Relaxed structures from a DFT study of Pt on Si's site in GeSi (F-43m)

They can include metastable forms and reference structures, such as a clean host or a free molecule. Learned potentials proposed many of the starting structures, and made any amorphous part.

A periodic cell (Ge64PtSi63, charge +1, atomic moments summing to 0.6 μB), relaxed in r2SCAN:
128
Lattice="-11.0936 0 11.0936 0 11.0936 11.0936 -11.0936 11.0936 0" pbc="T T T"
Ge -5.553 5.551 0.001
Ge -8.325 8.334 0.01
Ge -8.32 5.548 2.773
Ge -2.773 5.539 2.778
Ge -11.083 8.334 2.77
Ge -5.543 8.321 2.783
Ge -11.101 13.855 2.775
Si -4.164 4.154 4.156
Si -6.935 6.935 4.16
Si -9.705 9.716 4.167
Si -12.48 12.439 4.164
Ge -2.772 2.784 5.549
Ge -5.547 5.546 5.545
Ge -11.091 5.551 5.54
Ge -13.866 8.32 5.546
Ge -2.775 8.31 5.548
Ge -11.097 16.631 5.546
Ge -8.311 8.319 5.553
Ge -11.086 11.086 5.566
Ge -5.524 11.087 5.57
Ge -8.308 13.86 5.569
Si -6.938 4.155 6.927
Si -9.711 6.931 6.935
Si -4.159 6.924 6.934
Si -12.48 9.697 6.941
Si -6.929 9.706 6.936
Si -15.251 12.455 6.936
Si -9.702 12.478 6.948
Si -12.473 15.247 6.941
Ge -5.546 2.784 8.32
Ge -8.316 5.54 8.319
Ge -16.641 8.32 8.321
Ge -11.091 8.314 8.324
Ge -5.545 8.311 8.319
Ge -0.009 8.323 8.321
Ge -13.859 11.088 8.329
Ge -8.316 11.084 8.327
Ge -2.796 11.086 8.296
Ge -11.089 13.863 8.33
Ge -5.547 13.861 8.323
Ge -13.865 16.638 8.322
Ge -8.322 16.642 8.329
Si -9.73 4.145 9.701
Si -12.482 6.93 9.705
Si -6.935 6.924 9.707
Si -15.248 9.698 9.707
Si -9.706 9.701 9.711
Si -4.161 9.706 9.703
Si -18.025 12.438 9.704
Si -12.476 12.479 9.713
Si -6.934 12.478 9.71
Si -15.247 15.246 9.713
Si -9.705 15.254 9.714
Si -12.476 18.025 9.71
Ge -8.325 2.761 11.077
Ge -11.094 5.547 11.093
Ge -13.864 8.314 11.096
Ge -8.318 8.312 11.093
Ge -2.77 8.324 11.084
Ge -16.624 11.087 11.101
Ge -11.091 11.087 11.097
Ge -5.549 11.085 11.091
Ge -13.859 13.862 11.1
Ge -8.319 13.864 11.097
Ge -2.794 13.864 11.082
Ge -16.642 16.63 11.089
Ge -11.09 16.64 11.098
Si -12.48 4.141 12.457
Si -15.253 6.931 12.474
Si -9.707 6.929 12.48
Si -18.027 9.72 12.481
Si -12.477 9.701 12.482
Si -6.935 9.702 12.479
Pt -20.794 12.425 12.485
Si -15.242 12.477 12.486
Si -9.706 12.477 12.482
Si -4.17 12.48 12.476
Si -18.034 15.227 12.505
Si -12.475 15.254 12.482
Si -6.935 15.256 12.48
Si -15.253 18.025 12.49
Si -9.706 18.03 12.481
Si -12.472 20.821 12.489
Ge -8.32 5.546 13.868
Ge -11.095 8.312 13.868
Ge -5.549 8.316 13.867
Ge -19.356 11.127 13.933
Ge -13.862 11.084 13.871
Ge -8.32 11.087 13.866
Ge -2.79 11.089 13.863
Ge -16.621 13.86 13.879
Ge -11.091 13.864 13.868
Ge -5.552 13.864 13.864
Ge -13.859 16.642 13.866
Si -6.937 12.479 15.249
Si -12.478 6.923 15.253
Si -15.252 9.706 15.259
Si -9.707 9.701 15.251
Si -17.981 12.492 15.301
Si -12.478 12.478 15.252
Si -20.775 15.23 15.252
Si -15.244 15.26 15.259
Si -9.707 15.256 15.25
Si -18.025 18.023 15.256
Si -12.477 18.037 15.25
Si -15.26 20.793 15.256
Ge -11.096 11.084 16.635
Ge -5.551 11.091 16.635
Ge -13.865 13.862 16.64
Ge -8.323 13.864 16.632
Ge -16.639 16.639 16.642
Ge -19.414 19.408 16.637
Si -12.484 9.706 18.025
Si -15.254 12.482 18.027
Si -9.712 12.48 18.014
Si -18.021 15.261 18.04
Si -12.486 15.263 18.015
Si -20.792 18.024 18.028
Si -15.254 18.028 18.027
Si -18.024 20.791 18.019
Ge -8.324 11.087 19.392
Ge -11.105 13.865 19.39
Ge -13.868 16.64 19.412
Si -12.528 12.499 20.75
Si -15.265 15.262 20.795
Si -18.031 18.037 20.804
Si -20.793 20.818 20.804
Ge -11.147 11.149 22.126

A periodic cell (Ge64PtSi63), relaxed in r2SCAN:
128
Lattice="-11.0936 0 11.0936 0 11.0936 11.0936 -11.0936 11.0936 0" pbc="T T T"
Ge -2.774 2.775 0
Ge -5.55 5.552 0.001
Ge -2.776 0.002 2.775
Ge -5.548 2.775 2.773
Ge -2.77 5.546 2.773
Ge -8.322 5.553 2.774
Ge -11.095 8.329 2.775
Ge -8.322 11.109 2.795
Ge -11.082 13.847 2.763
Si -4.16 4.162 4.159
Si -6.935 6.941 4.159
Si -9.709 9.713 4.162
Si -12.477 12.476 4.157
Ge -5.548 0.004 5.549
Ge -8.323 2.777 5.548
Ge -2.771 2.78 5.545
Ge -0.001 5.546 5.545
Ge -11.095 5.552 5.547
Ge -5.546 5.553 5.545
Ge -13.867 8.326 5.548
Ge -11.094 11.096 5.549
Ge -8.318 8.322 5.552
Ge -5.542 11.094 5.554
Si -6.933 4.164 6.931
Si -9.71 6.937 6.933
Si -4.159 6.938 6.933
Si -12.481 9.71 6.938
Si -6.933 9.711 6.934
Si -15.251 12.481 6.932
Si -9.707 12.485 6.934
Si -12.479 15.256 6.934
Ge -8.322 0.01 8.327
Ge -11.094 2.779 8.321
Ge -5.541 2.783 8.314
Ge -13.868 5.551 8.323
Ge -8.317 5.556 8.314
Ge -2.772 5.553 8.32
Ge -16.642 8.328 8.324
Ge -11.091 8.324 8.322
Ge -5.546 8.323 8.32
Ge -13.867 11.098 8.323
Ge -8.32 11.098 8.32
Ge -2.78 11.095 8.316
Ge -11.093 13.871 8.322
Si -9.708 4.166 9.705
Si -12.479 6.937 9.708
Si -6.934 6.936 9.706
Si -15.256 9.714 9.711
Si -9.706 9.712 9.708
Si -4.161 9.713 9.707
Si -18.028 12.49 9.71
Si -12.481 12.486 9.708
Si -6.932 12.483 9.707
Si -15.252 15.257 9.707
Si -9.707 15.259 9.709
Si -12.479 18.034 9.709
Ge -8.31 2.798 11.086
Ge -11.09 5.55 11.095
Ge -5.54 5.558 11.09
Ge -19.417 8.334 11.098
Ge -13.865 8.325 11.094
Ge -8.319 8.323 11.092
Ge -2.778 8.323 11.091
Ge -16.644 11.103 11.097
Ge -11.093 11.1 11.094
Ge -5.548 11.096 11.096
Ge -0.02 11.107 11.091
Ge -13.866 13.873 11.096
Ge -8.319 13.871 11.094
Ge -11.093 16.646 11.096
Si -12.47 4.153 12.476
Si -15.251 6.937 12.476
Si -9.706 6.939 12.481
Si -18.036 9.726 12.486
Si -12.48 9.713 12.481
Si -6.935 9.709 12.481
Pt -20.778 12.469 12.454
Si -15.254 12.487 12.481
Si -9.706 12.485 12.481
Si -4.16 12.482 12.48
Si -18.022 15.26 12.483
Si -12.48 15.26 12.482
Si -6.935 15.258 12.482
Si -15.252 18.032 12.486
Si -9.708 18.036 12.482
Si -12.482 20.808 12.483
Ge -8.32 5.549 13.865
Ge -16.638 8.323 13.868
Ge -11.094 8.325 13.867
Ge -5.548 8.323 13.868
Ge -13.867 11.1 13.868
Ge -8.318 11.1 13.868
Ge -16.641 13.871 13.868
Ge -11.093 13.871 13.867
Ge -13.866 16.646 13.869
Si -20.796 15.247 15.245
Si -12.478 6.933 15.251
Si -15.254 9.713 15.253
Si -9.706 9.712 15.253
Si -18.022 12.489 15.259
Si -12.48 12.486 15.256
Si -6.934 12.486 15.256
Si -15.254 15.26 15.254
Si -9.708 15.259 15.255
Si -18.029 18.031 15.254
Si -12.481 18.034 15.255
Si -15.257 20.803 15.256
Ge -13.865 8.322 16.639
Ge -8.32 8.326 16.641
Ge -11.093 11.098 16.641
Ge -19.412 13.87 16.641
Ge -13.869 13.872 16.642
Ge -16.642 16.645 16.64
Si -12.48 9.712 18.028
Si -15.253 12.487 18.027
Si -9.709 12.486 18.03
Si -18.027 15.26 18.028
Si -12.482 15.26 18.028
Si -20.796 18.03 18.024
Si -15.255 18.033 18.029
Si -18.03 20.808 18.032
Ge -11.095 8.322 19.411
Ge -16.64 13.87 19.413
Ge -19.414 16.646 19.416
Si -12.484 12.49 20.795
Si -15.255 15.258 20.802
Si -18.031 18.038 20.804
Si -20.805 20.817 20.808

A periodic cell (Ge64PtSi63, charge -2), relaxed in r2SCAN:
128
Lattice="-11.0936 0 11.0936 0 11.0936 11.0936 -11.0936 11.0936 0" pbc="T T T"
Ge -8.399 11.078 2.718
Ge -5.527 2.77 2.773
Ge -8.316 5.544 2.774
Ge -11.088 8.32 2.782
Ge -13.805 11.11 2.76
Si -4.15 4.166 4.168
Si -6.933 6.937 4.165
Si -9.683 9.694 4.162
Si -12.456 12.526 4.165
Ge -5.549 5.544 5.548
Ge -13.858 8.322 5.544
Ge -2.783 8.33 5.548
Ge -16.62 11.089 5.535
Ge -11.084 11.095 5.527
Ge -5.567 11.105 5.537
Ge -8.317 2.768 5.55
Ge -11.096 5.543 5.552
Ge -8.329 8.309 5.56
Ge -13.873 13.858 5.562
Ge -11.092 16.666 5.575
Si -6.934 4.162 6.941
Si -9.702 6.929 6.937
Si -4.163 6.933 6.94
Si -12.469 9.716 6.929
Si -6.932 9.702 6.929
Si -15.261 12.485 6.944
Si -9.706 12.48 6.926
Si -12.486 15.261 6.94
Ge -11.088 2.773 8.332
Ge -13.857 5.544 8.325
Ge -8.327 5.553 8.319
Ge -11.092 8.318 8.319
Ge -5.542 8.328 8.329
Ge -13.871 11.089 8.321
Ge -8.317 11.095 8.317
Ge -16.656 13.851 8.328
Ge -11.095 13.864 8.319
Ge -13.876 16.635 8.335
Ge -11.088 19.392 8.305
Si -9.688 4.163 9.702
Si -12.469 6.931 9.719
Si -6.93 6.93 9.706
Si -15.263 9.71 9.715
Si -9.703 9.707 9.707
Si -4.138 9.706 9.712
Si -18.06 12.494 9.721
Si -12.485 12.481 9.709
Si -6.922 12.477 9.706
Si -15.273 15.25 9.713
Si -9.705 15.251 9.705
Si -12.483 18.029 9.71
Ge -8.407 2.724 11.097
Ge -13.804 2.76 11.113
Ge -16.616 5.53 11.092
Ge -11.089 5.528 11.102
Ge -13.872 8.317 11.096
Ge -8.318 8.318 11.096
Ge -22.042 11.07 11.084
Ge -16.673 11.087 11.096
Ge -11.096 11.092 11.096
Ge -5.528 11.097 11.097
Ge -13.881 13.861 11.098
Ge -8.312 13.865 11.094
Ge -16.66 16.629 11.11
Ge -11.093 16.638 11.095
Ge -13.848 19.423 11.115
Si -12.464 4.17 12.532
Si -15.258 6.937 12.491
Si -9.707 6.93 12.482
Si -18.054 9.705 12.501
Si -12.487 9.708 12.486
Si -6.923 9.708 12.477
Pt -20.878 12.516 12.532
Si -15.279 12.476 12.48
Si -9.705 12.48 12.481
Si -4.13 12.48 12.481
Si -18.083 15.214 12.452
Si -6.921 15.25 12.483
Si -12.488 15.251 12.48
Si -15.252 18.022 12.47
Si -9.703 18.026 12.48
Si -12.411 20.826 12.453
Ge -13.874 5.559 13.862
Ge -16.65 8.317 13.852
Ge -11.097 8.318 13.869
Ge -13.884 11.093 13.868
Ge -8.314 11.092 13.868
Ge -22.165 13.931 13.923
Ge -16.687 13.853 13.859
Ge -11.097 13.864 13.87
Ge -19.423 16.623 13.868
Ge -13.881 16.632 13.871
Ge -16.623 19.417 13.865
Si -18.086 12.445 15.213
Si -15.279 15.234 15.242
Si -18.025 18.024 15.237
Si -12.479 18.019 15.248
Si -15.217 20.815 15.23
Si -12.489 6.937 15.264
Si -15.276 9.705 15.254
Si -9.707 9.706 15.254
Si -12.489 12.476 15.257
Si -6.923 12.482 15.252
Si -20.829 15.295 15.295
Si -9.704 15.251 15.257
Ge -11.095 11.092 16.644
Ge -19.422 13.865 16.62
Ge -13.881 13.864 16.643
Ge -16.642 16.638 16.637
Ge -19.409 19.406 16.636
Si -12.481 9.705 18.036
Si -15.25 12.458 18.028
Si -9.705 12.476 18.034
Si -18.021 15.232 18.018
Si -12.478 15.241 18.029
Si -20.799 18.029 18.033
Si -15.246 18.023 18.024
Si -18.017 20.799 18.012
Ge -13.845 11.107 19.433
Ge -16.619 13.861 19.414
Ge -19.404 16.629 19.405
Ge -16.638 19.409 19.41
Ge -19.404 22.172 19.41
Si -12.41 12.447 20.837
Si -15.215 15.227 20.814
Si -18.012 18.005 20.799
Si -20.793 20.754 20.764
Ge -19.398 19.397 22.175

A periodic cell (Ge64PtSi63, charge -1, atomic moments summing to 0.6 μB), relaxed in r2SCAN:
128
Lattice="-11.0936 0 11.0936 0 11.0936 11.0936 -11.0936 11.0936 0" pbc="T T T"
Ge -2.758 0.014 2.774
Ge -5.544 2.776 2.773
Ge -8.321 5.557 2.775
Ge -11.087 8.345 2.768
Ge -11.098 13.849 2.789
Si -9.697 9.74 4.141
Si -4.16 4.166 4.164
Si -6.934 6.944 4.164
Si -12.49 12.507 4.175
Ge -5.545 0.002 5.544
Ge -8.323 2.776 5.55
Ge -11.097 5.555 5.547
Ge -5.552 5.55 5.55
Ge -13.864 8.33 5.547
Ge -8.329 8.329 5.547
Ge -2.774 8.321 5.546
Ge -11.093 11.107 5.538
Ge -2.784 2.776 5.559
Ge -5.544 11.096 5.554
Si -6.935 4.161 6.941
Si -9.705 6.932 6.935
Si -4.162 6.936 6.937
Si -12.47 9.714 6.932
Si -6.935 9.706 6.932
Si -15.253 12.482 6.935
Si -9.704 12.484 6.933
Si -12.482 15.258 6.936
Ge -11.097 2.773 8.324
Ge -13.867 5.549 8.322
Ge -8.329 5.54 8.332
Ge -16.64 8.327 8.322
Ge -11.092 8.318 8.323
Ge -5.553 8.318 8.324
Ge -19.412 11.094 8.322
Ge -13.863 11.095 8.32
Ge -8.318 11.097 8.32
Ge -2.782 11.096 8.316
Ge -16.632 13.863 8.313
Ge -11.093 13.869 8.322
Ge -13.868 16.644 8.327
Si -9.702 4.132 9.727
Si -12.471 6.923 9.715
Si -6.938 6.927 9.711
Si -15.249 9.71 9.711
Si -9.705 9.709 9.706
Si -4.16 9.705 9.706
Si -18.016 12.484 9.697
Si -12.48 12.483 9.711
Si -6.931 12.484 9.706
Si -15.26 15.255 9.71
Si -9.706 15.259 9.708
Si -12.48 18.038 9.708
Ge -11.082 0.02 11.067
Ge -13.856 2.776 11.097
Ge -11.093 5.524 11.105
Ge -16.638 5.553 11.093
Ge -19.416 8.341 11.097
Ge -13.864 8.316 11.095
Ge -8.323 8.319 11.097
Ge -2.773 8.329 11.101
Ge -16.641 11.094 11.093
Ge -11.094 11.093 11.097
Ge -5.544 11.097 11.092
Ge -19.412 13.807 11.092
Ge -13.87 13.869 11.098
Ge -8.319 13.871 11.096
Ge -16.65 16.635 11.103
Ge -11.094 16.648 11.094
Si -12.477 4.148 12.508
Si -15.252 6.933 12.485
Si -9.708 6.926 12.481
Si -18.026 9.718 12.493
Si -12.484 9.708 12.485
Si -6.931 9.709 12.477
Pt -20.814 12.47 12.489
Si -15.258 12.481 12.484
Si -9.707 12.484 12.482
Si -4.155 12.483 12.478
Si -18.045 15.226 12.473
Si -12.481 15.26 12.482
Si -6.932 15.26 12.483
Si -15.253 18.027 12.478
Si -9.706 18.039 12.479
Si -12.46 20.83 12.467
Ge -13.867 5.548 13.863
Ge -16.636 8.316 13.86
Ge -11.094 8.318 13.867
Ge -5.546 8.32 13.866
Ge -19.389 11.122 13.859
Ge -13.872 11.095 13.872
Ge -8.321 11.093 13.867
Ge -16.644 13.87 13.872
Ge -11.095 13.871 13.87
Ge -19.422 16.62 13.866
Ge -13.865 16.651 13.871
Si -18.033 18.019 15.245
Si -12.473 18.045 15.248
Si -15.247 20.809 15.245
Si -12.482 6.93 15.256
Si -15.26 9.704 15.256
Si -9.711 9.708 15.255
Si -18.021 12.479 15.261
Si -12.484 12.483 15.258
Si -6.935 12.484 15.253
Si -20.822 15.245 15.256
Si -15.253 15.259 15.252
Si -9.706 15.26 15.255
Ge -8.32 8.317 16.636
Ge -11.098 11.094 16.645
Ge -19.415 13.872 16.635
Ge -13.871 13.874 16.644
Ge -22.182 16.642 16.642
Ge -16.641 16.645 16.641
Si -12.483 9.704 18.032
Si -15.253 12.481 18.026
Si -9.709 12.48 18.03
Si -18.028 15.255 18.028
Si -12.477 15.257 18.028
Si -20.803 18.026 18.025
Si -15.252 18.033 18.027
Si -18.029 20.803 18.024
Ge -16.636 13.87 19.412
Ge -19.411 16.647 19.414
Ge -22.178 19.41 19.406
Si -12.485 12.474 20.795
Si -15.25 15.253 20.805
Si -18.031 18.038 20.807
Si -20.812 20.807 20.797

A periodic cell (Ge64PtSi63, charge +1, atomic moments summing to 0.6 μB), relaxed in r2SCAN:
128
Lattice="-11.0936 0 11.0936 0 11.0936 11.0936 -11.0936 11.0936 0" pbc="T T T"
Ge -2.771 5.541 2.78
Ge -5.541 8.314 2.781
Ge -8.306 11.076 2.8
Ge -11.101 13.864 2.784
Si -4.159 4.154 4.159
Si -6.936 6.931 4.158
Si -9.723 9.699 4.166
Si -12.48 12.454 4.163
Ge -5.545 5.545 5.547
Ge -0.004 5.542 5.546
Ge -13.866 8.318 5.546
Ge -2.775 8.315 5.548
Ge -13.867 13.866 5.548
Ge -8.313 8.313 5.554
Ge -11.09 11.089 5.56
Ge -5.542 11.084 5.552
Ge -8.319 13.866 5.561
Si -6.934 4.154 6.933
Si -9.714 6.928 6.935
Si -4.159 6.929 6.934
Si -12.484 9.701 6.939
Si -6.935 9.706 6.936
Si -15.252 12.468 6.934
Si -9.704 12.476 6.943
Si -12.477 15.247 6.933
Ge -5.544 2.774 8.318
Ge -13.866 5.547 8.321
Ge -8.312 5.545 8.319
Ge -16.641 8.318 8.321
Ge -11.09 8.319 8.323
Ge -5.545 8.315 8.319
Ge -0.006 8.316 8.318
Ge -13.863 11.094 8.326
Ge -8.319 11.089 8.327
Ge -2.776 11.081 8.318
Ge -11.091 13.867 8.325
Ge -5.549 13.864 8.325
Ge -13.866 16.637 8.319
Ge -8.321 16.637 8.322
Si -9.725 4.16 9.703
Si -12.483 6.936 9.705
Si -6.933 6.93 9.708
Si -15.253 9.703 9.706
Si -9.705 9.703 9.711
Si -4.163 9.704 9.71
Si -18.025 12.46 9.706
Si -12.476 12.48 9.711
Si -6.936 12.478 9.71
Si -15.253 15.248 9.709
Si -9.706 15.254 9.71
Si -12.477 18.025 9.709
Ge -8.305 2.789 11.079
Ge -5.545 5.545 11.088
Ge -11.093 5.552 11.093
Ge -13.866 8.32 11.097
Ge -8.319 8.316 11.094
Ge -2.777 8.314 11.087
Ge -16.634 11.091 11.099
Ge -11.092 11.091 11.096
Ge -5.552 11.09 11.094
Ge -0.019 11.079 11.084
Ge -13.863 13.867 11.097
Ge -8.321 13.867 11.095
Ge -2.784 13.864 11.094
Ge -11.092 16.64 11.096
Ge -5.546 16.636 11.094
Ge -8.319 19.405 11.094
Si -12.478 4.154 12.461
Si -15.251 6.928 12.473
Si -9.706 6.934 12.48
Si -18.028 9.703 12.469
Si -12.477 9.703 12.481
Si -6.936 9.704 12.481
Pt -20.788 12.474 12.474
Si -15.245 12.476 12.482
Si -9.706 12.479 12.48
Si -4.168 12.477 12.479
Si -18.023 15.254 12.497
Si -12.477 15.254 12.482
Si -6.935 15.253 12.479
Si -15.253 18.023 12.486
Si -9.706 18.025 12.482
Si -12.483 20.793 12.496
Ge -8.319 5.551 13.867
Ge -11.094 8.316 13.868
Ge -5.547 8.319 13.864
Ge -13.861 11.089 13.868
Ge -8.322 11.092 13.866
Ge -2.783 11.09 13.864
Ge -16.63 13.866 13.866
Ge -11.092 13.866 13.867
Ge -5.55 13.867 13.866
Ge -13.868 16.637 13.866
Ge -8.32 16.638 13.867
Ge -11.095 19.403 13.869
Si -12.478 6.929 15.254
Si -15.251 9.706 15.253
Si -9.706 9.703 15.251
Si -18.022 12.5 15.259
Si -12.477 12.478 15.251
Si -6.936 12.48 15.251
Si -20.779 15.247 15.253
Si -15.25 15.254 15.258
Si -9.707 15.254 15.252
Si -18.024 18.029 15.257
Si -12.483 18.019 15.257
Si -15.256 20.796 15.257
Ge -8.322 8.319 16.641
Ge -11.093 11.089 16.635
Ge -5.55 11.093 16.637
Ge -13.862 13.864 16.637
Ge -8.321 13.867 16.636
Ge -16.641 16.64 16.64
Ge -11.093 16.636 16.642
Si -12.477 9.705 18.024
Si -15.251 12.492 18.029
Si -9.707 12.477 18.018
Si -18.021 15.256 18.032
Si -12.485 15.254 18.025
Si -20.793 18.022 18.027
Si -15.254 18.026 18.026
Si -18.024 20.796 18.026
Ge -8.324 11.092 19.406
Ge -11.092 13.865 19.402
Si -12.482 12.498 20.797
Si -15.255 15.255 20.796
Si -18.024 18.022 20.798
Si -20.785 20.798 20.802

A periodic cell (Ge27PtSi26, charge +2), relaxed in HSE06:
54
Lattice="-8.3202 0 8.3202 0 8.3202 8.3202 -8.3202 8.3202 0" pbc="T T T"
Ge -0.062 2.823 2.848
Ge -2.784 5.558 2.792
Ge -5.546 8.301 2.781
Si -4.177 4.154 4.139
Si -6.993 6.925 4.151
Si -9.728 9.638 4.184
Ge -2.774 2.809 5.545
Ge -5.529 5.561 5.525
Ge -2.773 8.298 5.545
Ge -0.02 5.558 5.561
Ge -8.318 8.305 5.578
Ge -5.541 11.064 5.567
Si -6.973 4.169 6.901
Si -9.708 6.909 6.932
Si -4.168 6.941 6.934
Si -12.456 9.636 6.909
Si -6.933 9.698 6.947
Si -9.689 12.471 6.95
Ge -5.48 2.824 8.244
Ge -8.313 5.547 8.323
Ge -2.763 5.556 8.295
Ge -11.066 8.303 8.322
Ge -5.549 8.309 8.325
Ge -8.318 11.072 8.329
Ge -2.781 11.066 8.314
Ge -5.541 13.82 8.32
Ge -8.328 16.61 8.303
Si -9.727 4.163 9.664
Si -12.49 6.926 9.653
Si -6.932 6.929 9.704
Si -9.701 9.697 9.71
Si -4.165 9.699 9.701
Pt -15.259 9.779 9.699
Si -6.933 12.46 9.705
Si -12.457 12.482 9.752
Si -9.7 15.241 9.763
Ge -5.551 5.549 11.089
Ge -8.314 8.308 11.086
Ge -2.8 8.306 11.09
Ge -11.081 11.066 11.099
Ge -5.549 11.073 11.083
Ge -8.322 13.82 11.094
Si -9.7 6.941 12.474
Si -12.48 9.71 12.483
Si -6.933 9.698 12.465
Si -15.204 12.485 12.511
Si -9.717 12.464 12.489
Si -12.475 15.229 12.48
Ge -5.545 8.305 13.833
Ge -8.32 11.069 13.847
Ge -11.093 13.85 13.867
Si -9.706 9.711 15.245
Si -12.467 12.463 15.245
Si -15.19 15.239 15.256

A periodic cell (Ge27PtSi26, charge +1, net moment 1 μB), relaxed in HSE06:
54
Lattice="-8.3202 0 8.3202 0 8.3202 8.3202 -8.3202 8.3202 0" pbc="T T T"
Ge -5.551 5.55 0.008
Ge -0.031 2.779 2.793
Ge -2.777 5.543 2.784
Ge -8.308 5.55 2.769
Si -4.169 4.153 4.148
Si -6.937 6.939 4.163
Si -9.715 9.636 4.173
Ge -2.773 2.79 5.545
Ge -5.535 5.542 5.541
Ge -0.012 5.543 5.549
Ge -2.773 8.291 5.545
Ge -8.309 8.298 5.573
Ge -5.536 11.075 5.57
Si -6.96 4.149 6.91
Si -9.704 6.91 6.937
Si -4.165 6.93 6.934
Si -12.468 9.636 6.92
Si -6.93 9.701 6.947
Si -9.695 12.47 6.943
Ge -5.532 2.78 8.278
Ge -8.316 5.529 8.32
Ge -2.768 5.545 8.305
Ge -11.07 8.3 8.329
Ge -5.55 8.301 8.325
Ge -8.312 11.082 8.329
Ge -2.794 11.079 8.309
Si -9.722 4.146 9.675
Si -12.481 6.941 9.7
Si -6.933 6.917 9.704
Pt -15.248 9.664 9.708
Si -9.695 9.7 9.709
Si -4.17 9.702 9.701
Si -12.471 12.458 9.738
Si -6.932 12.483 9.706
Si -9.699 15.265 9.725
Ge -8.315 8.301 11.087
Ge -2.798 8.303 11.086
Ge -11.073 11.074 11.103
Ge -5.551 11.083 11.084
Ge -13.87 13.85 11.09
Ge -13.803 8.348 11.166
Si -9.702 6.93 12.474
Si -12.44 9.716 12.521
Si -6.936 9.702 12.464
Si -15.222 12.459 12.493
Si -9.703 12.492 12.471
Si -12.481 15.229 12.475
Ge -5.552 8.301 13.836
Ge -8.328 11.08 13.839
Ge -11.092 13.855 13.866
Si -9.75 9.725 15.204
Si -12.485 12.492 15.258
Si -15.236 15.263 15.253
Ge -8.382 8.369 16.567

A periodic cell (Ge27PtSi26), relaxed in HSE06:
54
Lattice="-8.3202 0 8.3202 0 8.3202 8.3202 -8.3202 8.3202 0" pbc="T T T"
Ge -2.76 5.524 2.772
Ge -8.292 5.633 2.758
Si -4.156 4.152 4.159
Si -6.87 6.972 4.177
Si -9.696 9.636 4.159
Ge -11.091 5.564 5.544
Ge -2.775 8.275 5.544
Ge -11.089 11.088 5.548
Ge -8.319 13.852 5.537
Ge -5.542 5.519 5.562
Ge -8.293 8.301 5.573
Ge -5.523 11.103 5.585
Si -6.947 4.118 6.935
Si -9.694 6.925 6.947
Si -4.165 6.92 6.94
Si -12.482 9.635 6.937
Si -9.701 12.475 6.934
Si -6.925 9.719 6.951
Ge -8.318 5.514 8.319
Ge -13.884 5.631 8.342
Ge -11.069 8.305 8.347
Ge -5.549 8.305 8.324
Ge -13.915 11.025 8.342
Ge -8.303 11.109 8.335
Ge -11.093 13.854 8.319
Si -9.696 4.113 9.689
Si -6.932 6.912 9.703
Pt -15.242 9.497 9.711
Si -9.687 9.72 9.713
Si -4.174 9.72 9.697
Si -12.493 12.434 9.724
Si -6.931 12.532 9.708
Si -9.696 15.316 9.667
Si -12.474 6.979 9.764
Ge -8.313 8.304 11.086
Ge -2.796 8.311 11.075
Ge -16.603 11.023 11.052
Ge -11.056 11.104 11.113
Ge -5.557 11.108 11.079
Ge -13.868 13.839 11.092
Ge -13.74 8.443 11.24
Si -9.684 12.551 12.45
Si -9.7 6.921 12.471
Si -6.94 9.721 12.459
Si -15.234 12.434 12.472
Si -12.489 15.244 12.465
Si -12.383 9.75 12.575
Ge -5.562 8.31 13.834
Ge -8.342 11.109 13.822
Si -9.812 9.761 15.144
Si -15.292 15.308 15.247
Si -12.505 12.553 15.274
Ge -8.438 8.493 16.497
Ge -11.133 11.11 16.615

A periodic cell (Ge27PtSi26, charge -1, net moment 1 μB), relaxed in HSE06:
54
Lattice="-8.3202 0 8.3202 0 8.3202 8.3202 -8.3202 8.3202 0" pbc="T T T"
Ge -5.551 2.789 2.768
Ge -2.76 5.527 2.77
Ge -8.303 5.612 2.766
Si -9.657 9.68 4.119
Si -4.153 4.162 4.167
Si -6.871 6.952 4.176
Ge -2.773 8.318 5.547
Ge -11.092 11.072 5.547
Ge -8.319 13.851 5.538
Ge -5.548 5.527 5.562
Ge -11.093 5.566 5.55
Ge -8.292 8.313 5.551
Si -6.943 4.152 6.944
Si -4.155 6.931 6.929
Si -9.704 6.956 6.939
Si -6.925 9.725 6.941
Si -9.713 12.48 6.931
Si -12.525 9.681 6.979
Ge -13.876 5.613 8.336
Ge -8.326 5.55 8.315
Ge -11.097 8.314 8.349
Ge -5.541 8.317 8.319
Ge -8.312 11.109 8.33
Ge -11.101 13.854 8.325
Ge -5.648 2.764 8.398
Si -9.686 4.146 9.701
Si -6.933 6.938 9.708
Pt -15.242 9.523 9.716
Si -9.703 9.726 9.715
Si -4.162 9.726 9.701
Si -12.501 12.465 9.719
Si -6.931 12.522 9.708
Si -9.702 15.285 9.656
Si -12.475 6.957 9.773
Ge -16.546 11.083 11.008
Ge -8.323 8.318 11.098
Ge -2.769 8.319 11.071
Ge -11.085 11.106 11.112
Ge -13.859 13.874 11.103
Ge -13.777 8.38 11.204
Si -9.712 6.931 12.485
Si -12.428 9.721 12.537
Si -6.939 9.725 12.476
Si -15.241 12.47 12.47
Si -9.693 12.531 12.463
Si -12.477 15.276 12.479
Ge -5.568 8.314 13.866
Ge -13.849 11.107 13.882
Ge -8.337 11.109 13.854
Si -9.76 9.727 15.197
Si -15.306 15.277 15.248
Si -12.495 12.528 15.273
Ge -8.399 8.411 16.542
Ge -11.1 11.108 16.626
